Relaxed structures: ScAu2

In ScAu2, every Sc atom was replaced by Al, Ti, Zr or Hf. Each began in the structure of ScAu2, and the atoms and the lattice relaxed within its symmetry.

TiAu2 (I4/mmm), held on the lattice of ScAu2, spin-polarized, relaxed in PBEsol (VASP):
{"group": "I4/mmm", "cell": {"a": 3.508, "c": 8.693}, "sites": [["Au", "4e", 0, 0, 0.3353], ["Ti", "2a", 0, 0, 0]]}
